Relaxed structures from a DFT study of interstitial Zn in GeSi (F-43m)

They can include metastable forms and reference structures, such as a clean host or a free molecule. Learned potentials proposed many of the starting structures, and made any amorphous part.

A periodic cell (Ge27Si27Zn), relaxed in HSE06:
55
Lattice="-8.3202 0 8.3202 0 8.3202 8.3202 -8.3202 8.3202 0" pbc="T T T"
Ge -2.757 2.737 0.02
Ge -5.558 5.541 0.049
Ge -0.05 0.023 0.055
Ge -2.727 0.015 2.741
Ge -8.318 5.546 2.78
Ge -2.774 5.538 2.776
Ge -5.545 8.316 2.778
Ge -8.34 11.05 2.762
Si -4.161 4.156 4.163
Si -6.93 6.935 4.165
Si -9.705 9.7 4.169
Ge -11.05 5.54 5.54
Ge -5.547 5.538 5.549
Ge -2.778 8.318 5.549
Ge -5.55 11.044 5.547
Ge -11.091 11.086 5.545
Ge -5.55 0.034 5.551
Ge -0.045 5.544 5.558
Ge -8.316 8.315 5.551
Si -6.934 4.157 6.934
Si -9.697 6.941 6.936
Si -4.165 6.936 6.934
Si -12.476 9.725 6.941
Si -6.941 9.7 6.942
Si -9.728 12.481 6.945
Ge -8.321 5.538 8.322
Ge -2.776 5.55 8.32
Ge -11.095 8.317 8.319
Ge -5.548 8.318 8.322
Ge -13.875 11.085 8.324
Ge -8.323 11.096 8.323
Si -9.705 4.168 9.711
Si -12.477 6.942 9.718
Si -6.938 6.942 9.7
Si -15.25 9.702 9.714
Si -9.708 9.712 9.708
Si -4.164 9.699 9.712
Si -12.472 12.479 9.687
Si -6.944 12.479 9.729
Si -9.707 15.257 9.715
Ge -5.542 5.538 11.051
Ge -8.32 8.319 11.096
Ge -11.093 11.097 11.093
Ge -5.542 11.084 11.093
Si -15.291 12.459 12.445
Si -9.718 6.945 12.479
Si -12.474 9.702 12.475
Si -6.94 9.723 12.478
Si -9.688 12.48 12.473
Si -12.456 15.293 12.453
Ge -8.324 11.086 13.873
Zn -13.882 13.889 13.872
Si -9.708 9.703 15.251
Si -12.446 12.454 15.294
Si -15.292 15.303 15.295

A periodic cell (Ge27Si27Zn, charge +1, net moment 1 μB), relaxed in HSE06:
55
Lattice="-8.3202 0 8.3202 0 8.3202 8.3202 -8.3202 8.3202 0" pbc="T T T"
Ge -0.048 0.029 0.034
Ge -2.732 2.718 0.039
Ge -5.553 5.555 0.042
Ge -2.727 0.039 2.717
Ge -0.053 2.718 2.72
Ge -8.327 5.555 2.774
Ge -2.789 5.553 2.771
Ge -5.559 8.324 2.775
Si -4.175 4.175 4.155
Si -6.942 6.943 4.158
Si -9.72 9.715 4.172
Ge -5.559 0.054 5.535
Ge -2.789 2.785 5.538
Ge -11.058 5.56 5.546
Ge -5.56 5.551 5.54
Ge -0.06 5.558 5.533
Ge -8.325 8.325 5.541
Ge -2.794 8.325 5.54
Ge -5.562 11.059 5.542
Si -6.946 4.175 6.924
Si -4.177 6.944 6.922
Si -9.709 6.969 6.943
Si -12.483 9.735 6.936
Si -6.962 9.718 6.942
Si -9.733 12.489 6.933
Ge -5.562 2.786 8.309
Ge -8.33 5.552 8.309
Ge -2.791 5.557 8.306
Ge -11.105 8.34 8.318
Ge -5.559 8.325 8.307
Ge -8.338 11.111 8.316
Si -9.717 4.193 9.703
Si -12.478 6.966 9.712
Si -6.966 6.969 9.688
Si -15.246 9.708 9.692
Si -9.723 9.735 9.699
Si -4.19 9.712 9.706
Si -12.485 12.49 9.686
Si -6.955 12.488 9.713
Si -9.713 15.249 9.696
Ge -5.568 5.56 11.037
Ge -8.342 8.341 11.081
Ge -11.107 11.11 11.084
Ge -5.556 11.104 11.09
Si -15.332 12.449 12.412
Si -12.452 15.325 12.425
Si -9.732 6.967 12.458
Si -12.482 9.718 12.462
Si -6.96 9.734 12.459
Si -9.71 12.488 12.464
Zn -13.851 13.85 13.84
Ge -8.33 11.105 13.861
Si -9.708 9.706 15.227
Si -12.428 12.44 15.318
Si -15.296 15.307 15.276

A periodic cell (Ge27Si27Zn, charge +2), relaxed in DD-RSH-CAM:
55
Lattice="-8.3202 0 8.3202 0 8.3202 8.3202 -8.3202 8.3202 0" pbc="T T T"
Ge -0.036 0.036 0.02
Ge -2.705 2.701 0.064
Ge -5.545 5.549 0.053
Ge -2.724 0.051 2.706
Ge -0.072 2.708 2.693
Ge -5.556 2.791 2.773
Ge -8.328 5.555 2.778
Ge -2.797 5.551 2.777
Ge -5.562 8.317 2.782
Si -4.178 4.176 4.159
Si -6.943 6.938 4.161
Si -9.72 9.715 4.181
Ge -5.552 0.063 5.523
Ge -8.329 2.791 5.541
Ge -2.793 2.788 5.536
Ge -5.56 5.55 5.541
Ge -0.072 5.554 5.523
Ge -8.323 8.318 5.538
Ge -2.801 8.32 5.543
Ge -5.565 11.053 5.548
Ge -11.062 5.561 5.557
Si -6.942 4.176 6.922
Si -4.18 6.939 6.922
Si -12.474 9.734 6.944
Si -6.97 9.715 6.948
Si -9.733 12.482 6.939
Si -9.71 6.976 6.954
Ge -5.561 2.791 8.307
Ge -8.325 5.551 8.303
Ge -2.797 5.556 8.307
Ge -11.101 8.344 8.325
Ge -5.558 8.32 8.3
Ge -8.34 11.108 8.317
Si -9.718 4.211 9.703
Si -12.47 6.973 9.716
Si -6.977 6.98 9.685
Si -15.23 9.706 9.688
Si -9.727 9.744 9.7
Si -4.204 9.712 9.704
Si -12.485 12.487 9.696
Si -6.963 12.48 9.713
Si -9.705 15.236 9.686
Ge -5.578 5.567 11.038
Ge -8.35 8.346 11.076
Ge -11.111 11.108 11.088
Si -9.738 6.976 12.448
Si -6.971 9.738 12.448
Si -15.349 12.429 12.408
Si -12.435 15.339 12.41
Si -12.481 9.718 12.46
Si -9.718 12.485 12.464
Zn -13.841 13.837 13.838
Si -9.705 9.704 15.213
Si -12.421 12.418 15.338
Si -15.298 15.3 15.276

A periodic cell (Ge27Si27Zn), relaxed in DD-RSH-CAM:
55
Lattice="-8.3202 0 8.3202 0 8.3202 8.3202 -8.3202 8.3202 0" pbc="T T T"
Ge -2.749 2.728 0.028
Ge -5.556 5.543 0.049
Ge -0.058 0.028 0.063
Ge -2.714 0.024 2.729
Ge -8.318 5.544 2.779
Ge -2.774 5.538 2.777
Ge -5.546 8.315 2.78
Ge -8.35 11.039 2.752
Si -4.16 4.157 4.163
Si -6.93 6.934 4.165
Si -9.706 9.701 4.172
Ge -5.55 0.029 5.549
Ge -11.05 5.544 5.541
Ge -2.777 8.317 5.55
Ge -5.55 11.042 5.548
Ge -11.092 11.086 5.547
Ge -5.547 5.536 5.55
Ge -0.044 5.544 5.555
Ge -8.316 8.314 5.551
Si -6.935 4.156 6.936
Si -9.697 6.945 6.939
Si -4.163 6.935 6.935
Si -12.478 9.723 6.94
Si -6.943 9.701 6.944
Si -9.727 12.481 6.944
Ge -8.321 5.538 8.322
Ge -2.775 5.546 8.322
Ge -11.096 8.318 8.32
Ge -5.547 8.316 8.322
Ge -13.872 11.085 8.325
Ge -8.325 11.096 8.325
Si -9.706 4.171 9.711
Si -12.477 6.944 9.72
Si -6.94 6.945 9.7
Si -15.247 9.702 9.712
Si -9.709 9.711 9.707
Si -4.168 9.7 9.713
Si -12.474 12.481 9.691
Si -6.943 12.479 9.729
Si -9.707 15.254 9.713
Ge -5.544 5.541 11.053
Ge -8.322 8.319 11.097
Ge -11.091 11.096 11.092
Ge -5.543 11.084 11.095
Si -15.303 12.448 12.433
Si -12.444 15.308 12.44
Si -9.719 6.946 12.478
Si -12.473 9.703 12.474
Si -6.94 9.721 12.477
Si -9.691 12.482 12.473
Ge -8.324 11.085 13.872
Zn -13.879 13.888 13.87
Si -9.707 9.703 15.248
Si -12.436 12.447 15.304
Si -15.3 15.313 15.302

A periodic cell (Ge27Si27Zn, charge +1, net moment 1 μB), relaxed in DD-RSH-CAM:
55
Lattice="-8.3202 0 8.3202 0 8.3202 8.3202 -8.3202 8.3202 0" pbc="T T T"
Ge -0.054 0.033 0.039
Ge -2.727 2.713 0.044
Ge -5.554 5.555 0.041
Ge -2.721 0.042 2.712
Ge -0.057 2.713 2.715
Ge -8.327 5.554 2.775
Ge -2.791 5.553 2.772
Ge -5.559 8.323 2.776
Si -4.175 4.175 4.156
Si -6.942 6.943 4.158
Si -9.721 9.715 4.175
Ge -5.559 0.051 5.535
Ge -2.79 2.786 5.538
Ge -11.058 5.56 5.545
Ge -5.56 5.55 5.54
Ge -0.058 5.558 5.533
Ge -8.324 8.323 5.541
Ge -2.795 8.324 5.54
Ge -5.562 11.058 5.542
Si -6.945 4.174 6.923
Si -4.178 6.944 6.922
Si -9.709 6.969 6.943
Si -12.483 9.735 6.936
Si -6.962 9.719 6.942
Si -9.732 12.49 6.933
Ge -5.562 2.786 8.308
Ge -8.329 5.552 8.308
Ge -2.792 5.556 8.306
Ge -11.105 8.34 8.318
Ge -5.56 8.324 8.306
Ge -8.338 11.112 8.316
Si -9.716 4.197 9.703
Si -12.478 6.966 9.711
Si -6.967 6.97 9.689
Si -15.243 9.708 9.692
Si -9.724 9.736 9.699
Si -4.193 9.711 9.706
Si -12.486 12.491 9.686
Si -6.955 12.488 9.713
Si -9.713 15.246 9.695
Ge -5.568 5.56 11.037
Ge -8.342 8.341 11.081
Ge -11.108 11.111 11.084
Ge -5.557 11.104 11.091
Si -15.337 12.444 12.407
Si -12.446 15.331 12.42
Si -9.731 6.968 12.458
Si -12.482 9.719 12.462
Si -6.96 9.734 12.459
Si -9.71 12.488 12.464
Zn -13.852 13.851 13.841
Ge -8.33 11.105 13.86
Si -9.708 9.706 15.224
Si -12.423 12.436 15.323
Si -15.302 15.313 15.281
